Relaxed structures: Sn3Ge5

Biaxial strain was applied to Sn3Ge5 in the (0001) plane. Positive strain is tensile. The atoms and the rest of the lattice relaxed, so that the only stress is the imposed one.

Sn3Ge5 (P3m1), -1% biaxial strain in the (0001) plane, relaxed in PBEsol (GPAW):
{"group": "P3m1", "cell": {"a": 4.198, "c": 13.973}, "sites": [["Ge", "1a", 0, 0, 0.4009], ["Ge", "1a", 0, 0, 0.5766], ["Ge", "1a", 0, 0, 0.9139], ["Ge", "1c", "2/3", "1/3", 0.1694], ["Ge", "1c", "2/3", "1/3", 0.3471], ["Sn", "1a", 0, 0, 0.1019], ["Sn", "1b", "1/3", "2/3", 0.644], ["Sn", "1b", "1/3", "2/3", 0.8462]]}

Sn3Ge5 (P3m1), -0.5% biaxial strain in the (0001) plane, relaxed in PBEsol (GPAW):
{"group": "P3m1", "cell": {"a": 4.219, "c": 13.947}, "sites": [["Ge", "1a", 0, 0, 0.4008], ["Ge", "1a", 0, 0, 0.5769], ["Ge", "1a", 0, 0, 0.9136], ["Ge", "1c", "2/3", "1/3", 0.1691], ["Ge", "1c", "2/3", "1/3", 0.3473], ["Sn", "1a", 0, 0, 0.1021], ["Sn", "1b", "1/3", "2/3", 0.6437], ["Sn", "1b", "1/3", "2/3", 0.8465]]}

Sn3Ge5 (P3m1), +0.5% biaxial strain in the (0001) plane, relaxed in PBEsol (GPAW):
{"group": "P3m1", "cell": {"a": 4.262, "c": 13.883}, "sites": [["Ge", "1a", 0, 0, 0.4005], ["Ge", "1a", 0, 0, 0.5777], ["Ge", "1a", 0, 0, 0.913], ["Ge", "1c", "2/3", "1/3", 0.1682], ["Ge", "1c", "2/3", "1/3", 0.3476], ["Sn", "1a", 0, 0, 0.1027], ["Sn", "1b", "1/3", "2/3", 0.6431], ["Sn", "1b", "1/3", "2/3", 0.8473]]}

Sn3Ge5 (P3m1), +1% biaxial strain in the (0001) plane, relaxed in PBEsol (GPAW):
{"group": "P3m1", "cell": {"a": 4.283, "c": 13.856}, "sites": [["Ge", "1a", 0, 0, 0.4004], ["Ge", "1a", 0, 0, 0.5781], ["Ge", "1a", 0, 0, 0.9127], ["Ge", "1c", "2/3", "1/3", 0.1678], ["Ge", "1c", "2/3", "1/3", 0.3478], ["Sn", "1a", 0, 0, 0.1029], ["Sn", "1b", "1/3", "2/3", 0.6429], ["Sn", "1b", "1/3", "2/3", 0.8476]]}

Sn3Ge5 (P3m1), +1% biaxial strain in the (0001) plane, other dimensions held, relaxed in PBEsol (GPAW):
{"group": "P3m1", "cell": {"a": 4.283, "c": 13.917}, "sites": [["Ge", "1a", 0, 0, 0.4005], ["Ge", "1a", 0, 0, 0.5779], ["Ge", "1a", 0, 0, 0.9129], ["Ge", "1c", "2/3", "1/3", 0.168], ["Ge", "1c", "2/3", "1/3", 0.3476], ["Sn", "1a", 0, 0, 0.1028], ["Sn", "1b", "1/3", "2/3", 0.643], ["Sn", "1b", "1/3", "2/3", 0.8474]]}
